Relaxed structures: Zn5Se2Te3

In Zn5Se2Te3, every Zn atom was replaced by Mg, Cd or Hg. Each began in the structure of Zn5Se2Te3, and the atoms and the lattice relaxed within its symmetry.

Zn5Se2Te3 (R3m), relaxed in optB88-vdW (VASP):
{"group": "R3m", "cell": {"a": 4.242, "c": 51.833}, "sites": [["Se", "3a", 0, 0, 0.0475], ["Se", "3a", 0, 0, 0.6521], ["Te", "3a", 0, 0, 0.2532], ["Te", "3a", 0, 0, 0.4471], ["Te", "3a", 0, 0, 0.8502], ["Zn", "3a", 0, 0, 0.0953], ["Zn", "3a", 0, 0, 0.3047], ["Zn", "3a", 0, 0, 0.4983], ["Zn", "3a", 0, 0, 0.7001], ["Zn", "3a", 0, 0, 0.9014]]}

Zn5Se2Te3 (R3m), relaxed in MS1 (VASP):
{"group": "R3m", "cell": {"a": 4.202, "c": 51.449}, "sites": [["Se", "3a", 0, 0, 0.3478], ["Se", "3a", 0, 0, 0.9525], ["Te", "3a", 0, 0, 0.1497], ["Te", "3a", 0, 0, 0.553], ["Te", "3a", 0, 0, 0.7467], ["Zn", "3a", 0, 0, 0.0982], ["Zn", "3a", 0, 0, 0.2998], ["Zn", "3a", 0, 0, 0.5019], ["Zn", "3a", 0, 0, 0.6954], ["Zn", "3a", 0, 0, 0.9049]]}

Zn5Se2Te3 (R3m), relaxed in LDA (SIESTA):
{"group": "R3m", "cell": {"a": 4.131, "c": 50.334}, "sites": [["Se", "3a", 0, 0, 0.0469], ["Se", "3a", 0, 0, 0.6521], ["Te", "3a", 0, 0, 0.2536], ["Te", "3a", 0, 0, 0.4469], ["Te", "3a", 0, 0, 0.8502], ["Zn", "3a", 0, 0, 0.0948], ["Zn", "3a", 0, 0, 0.3054], ["Zn", "3a", 0, 0, 0.4982], ["Zn", "3a", 0, 0, 0.7003], ["Zn", "3a", 0, 0, 0.9016]]}

Mg5Se2Te3 (R3m), relaxed in MS1 (VASP):
{"group": "R3m", "cell": {"a": 4.439, "c": 54.538}, "sites": [["Mg", "3a", 0, 0, 0.0941], ["Mg", "3a", 0, 0, 0.3056], ["Mg", "3a", 0, 0, 0.4981], ["Mg", "3a", 0, 0, 0.6998], ["Mg", "3a", 0, 0, 0.9019], ["Se", "3a", 0, 0, 0.0468], ["Se", "3a", 0, 0, 0.6525], ["Te", "3a", 0, 0, 0.2542], ["Te", "3a", 0, 0, 0.4466], ["Te", "3a", 0, 0, 0.8504]]}

Mg5Se2Te3 (R3m), relaxed in LDA (SIESTA):
{"group": "R3m", "cell": {"a": 4.379, "c": 53.766}, "sites": [["Mg", "3a", 0, 0, 0.0982], ["Mg", "3a", 0, 0, 0.3001], ["Mg", "3a", 0, 0, 0.5019], ["Mg", "3a", 0, 0, 0.6945], ["Mg", "3a", 0, 0, 0.9057], ["Se", "3a", 0, 0, 0.3478], ["Se", "3a", 0, 0, 0.9533], ["Te", "3a", 0, 0, 0.1495], ["Te", "3a", 0, 0, 0.5532], ["Te", "3a", 0, 0, 0.7458]]}

Cd5Se2Te3 (R3m), relaxed in MS1 (VASP):
{"group": "R3m", "cell": {"a": 4.522, "c": 55.308}, "sites": [["Cd", "3a", 0, 0, 0.0957], ["Cd", "3a", 0, 0, 0.3043], ["Cd", "3a", 0, 0, 0.4985], ["Cd", "3a", 0, 0, 0.7001], ["Cd", "3a", 0, 0, 0.9013], ["Se", "3a", 0, 0, 0.0475], ["Se", "3a", 0, 0, 0.6518], ["Te", "3a", 0, 0, 0.2531], ["Te", "3a", 0, 0, 0.4474], ["Te", "3a", 0, 0, 0.8503]]}

Cd5Se2Te3 (R3m), relaxed in LDA (SIESTA):
{"group": "R3m", "cell": {"a": 4.406, "c": 53.913}, "sites": [["Cd", "3a", 0, 0, 0.0985], ["Cd", "3a", 0, 0, 0.2998], ["Cd", "3a", 0, 0, 0.5018], ["Cd", "3a", 0, 0, 0.6948], ["Cd", "3a", 0, 0, 0.9051], ["Se", "3a", 0, 0, 0.3481], ["Se", "3a", 0, 0, 0.9532], ["Te", "3a", 0, 0, 0.1496], ["Te", "3a", 0, 0, 0.5529], ["Te", "3a", 0, 0, 0.7462]]}

Hg5Se2Te3 (R3m), relaxed in optB88-vdW (VASP):
{"group": "R3m", "cell": {"a": 4.588, "c": 56.146}, "sites": [["Hg", "3a", 0, 0, 0.0988], ["Hg", "3a", 0, 0, 0.2997], ["Hg", "3a", 0, 0, 0.5018], ["Hg", "3a", 0, 0, 0.6955], ["Hg", "3a", 0, 0, 0.9045], ["Se", "3a", 0, 0, 0.3482], ["Se", "3a", 0, 0, 0.9526], ["Te", "3a", 0, 0, 0.1496], ["Te", "3a", 0, 0, 0.5526], ["Te", "3a", 0, 0, 0.7468]]}

Hg5Se2Te3 (R3m), relaxed in MS1 (VASP):
{"group": "R3m", "cell": {"a": 4.52, "c": 55.191}, "sites": [["Hg", "3a", 0, 0, 0.0965], ["Hg", "3a", 0, 0, 0.3036], ["Hg", "3a", 0, 0, 0.4985], ["Hg", "3a", 0, 0, 0.7003], ["Hg", "3a", 0, 0, 0.901], ["Se", "3a", 0, 0, 0.048], ["Se", "3a", 0, 0, 0.6517], ["Te", "3a", 0, 0, 0.2525], ["Te", "3a", 0, 0, 0.4478], ["Te", "3a", 0, 0, 0.8502]]}

Hg5Se2Te3 (R3m), relaxed in LDA (SIESTA):
{"group": "R3m", "cell": {"a": 4.423, "c": 53.946}, "sites": [["Hg", "3a", 0, 0, 0.0958], ["Hg", "3a", 0, 0, 0.3044], ["Hg", "3a", 0, 0, 0.4984], ["Hg", "3a", 0, 0, 0.7004], ["Hg", "3a", 0, 0, 0.9013], ["Se", "3a", 0, 0, 0.0475], ["Se", "3a", 0, 0, 0.6516], ["Te", "3a", 0, 0, 0.253], ["Te", "3a", 0, 0, 0.4474], ["Te", "3a", 0, 0, 0.8502]]}
